Monoclinic Cs2BaCaZnSe4 from first principles

This crystal was modelled from Cs2BaZn2Se4 (C2/m) by replacing 50% of the Zn by Ca in an ordered pattern.

Structure relaxed by r2SCAN in our DFT code. Also run on that structure: the hybrid HSE06 (our DFT code). Relaxed separately: PBEsol (our DFT code).

Computing times, on virtual CPUs of a shared AMD EPYC server
Method | k-points | One run
r2SCAN (our DFT code) | 6×3×6 | 3 min on 1 CPU
PBEsol (our DFT code) | 6×3×6 | 98 s on 1 CPU
mBEEF (VASP) | 6×3×6 | not given
r2SCAN+D3(BJ) (our DFT code) | 6×3×6 | 85 s on 1 CPU
DD-r2SCANH (VASP) | 3×2×3 | not given
HSE06 (our DFT code) | 3×2×3 | 1.7 min on 1 CPU
One run is the wall time to compute the 9-atom cell from scratch, at fixed geometry with those k-points, plus any analysis of its bands, orbitals and charges, which differs between methods. One run of DD-r2SCANH (VASP) leaves out the run for its permittivity.

data_Cs2BaCaZnSe4
_symmetry_space_group_name_H-M 'Cm'
_symmetry_Int_Tables_number 8
_cell_length_a 17.817
_cell_length_b 4.545
_cell_length_c 8.636
_cell_angle_alpha 90
_cell_angle_beta 109.38
_cell_angle_gamma 90
loop_
_atom_site_label
_atom_site_fract_x
_atom_site_fract_y
_atom_site_fract_z
Ca1 0.6771 0 0.9862
Zn1 0.3267 0 0.0395
Se1 0.7976 0 0.8515
Se2 0.2224 0 0.1834
Se3 0.5278 0 0.7519
Se4 0.4628 0 0.2227
Cs1 0.8786 0 0.4587
Cs2 0.1213 0 0.5277
Ba1 0.9859 0 0.9783

At 0 K, r2SCAN finds a vibration that is very soft or unstable, though PBEsol finds no imaginary vibration at the zone centre. Its r2SCAN energy of mixing from Cs2BaZn2Se4 and Cs2BaCa2Se4 in the C2/m structure is +9 meV/atom.

Band gap (eV): r2SCAN gives 2.07, HSE06 gives 2.54, PBEsol gives 1.62
Formation energy (eV/atom): r2SCAN gives −1.633, PBEsol gives −1.398
Volume per atom (Å³): r2SCAN gives 36.65, PBEsol gives 34.98
Mean static permittivity: PBEsol gives 12.5
Bulk modulus (GPa): PBEsol gives 18
Harmonic-mean electron mass (m_e): r2SCAN gives 0.322, PBEsol gives 0.287

In r2SCAN the gap is nearly direct; the valence edge is mainly Se p. The hybrid DD-r2SCANH in the program VASP disagrees on the band gap, giving 3.44 eV.